Relaxed structures: Ti

Films of Ti with (0001) faces were cut to different thicknesses. Each has the bulk's composition, and bare surfaces. The in-plane lattice was held at the bulk's, and all atoms relaxed.

The (0001) surface of Ti (P6/mmm), 7.5 Å film, relaxed in PBEsol (VASP):
8
Lattice="4.5064 0 0 -2.2532 3.9027 0 0 0 18.5912" pbc="T T F"
Ti 2.253 1.301 6.659
Ti 0 2.602 6.659
Ti 0 0 7.854
Ti 2.253 1.301 9.296
Ti 0 2.602 9.296
Ti 0 0 10.737
Ti 2.253 1.301 11.932
Ti 0 2.602 11.932

The (0001) surface of Ti (P6/mmm), 10.3 Å film, relaxed in PBEsol (VASP):
11
Lattice="4.5064 0 0 -2.2532 3.9027 0 0 0 21.3868" pbc="T T F"
Ti 2.253 1.301 6.653
Ti 0 2.602 6.653
Ti 0 0 7.841
Ti 2.253 1.301 9.322
Ti 0 2.602 9.322
Ti 0 0 10.693
Ti 2.253 1.301 12.064
Ti 0 2.602 12.064
Ti 0 0 13.546
Ti 2.253 1.301 14.734
Ti 0 2.602 14.734

The (0001) surface of Ti (P6/mmm), 13.0 Å film, relaxed in PBEsol (VASP):
14
Lattice="4.5064 0 0 -2.2532 3.9027 0 0 0 24.1824" pbc="T T F"
Ti 2.253 1.301 6.655
Ti 0 2.602 6.655
Ti 0 0 7.84
Ti 2.253 1.301 9.318
Ti 0 2.602 9.318
Ti 0 0 10.687
Ti 2.253 1.301 12.091
Ti 0 2.602 12.091
Ti 0 0 13.496
Ti 2.253 1.301 14.864
Ti 0 2.602 14.864
Ti 0 0 16.342
Ti 2.253 1.301 17.528
Ti 0 2.602 17.528

The (0001) surface of Ti (P6/mmm), 15.8 Å film, relaxed in PBEsol (VASP):
17
Lattice="4.5064 0 0 -2.2532 3.9027 0 0 0 26.9779" pbc="T T F"
Ti 2.253 1.301 6.653
Ti 0 2.602 6.653
Ti 0 0 7.839
Ti 2.253 1.301 9.316
Ti 0 2.602 9.316
Ti 0 0 10.686
Ti 2.253 1.301 12.086
Ti 0 2.602 12.086
Ti 0 0 13.489
Ti 2.253 1.301 14.892
Ti 0 2.602 14.892
Ti 0 0 16.292
Ti 2.253 1.301 17.662
Ti 0 2.602 17.662
Ti 0 0 19.139
Ti 2.253 1.301 20.325
Ti 0 2.602 20.325
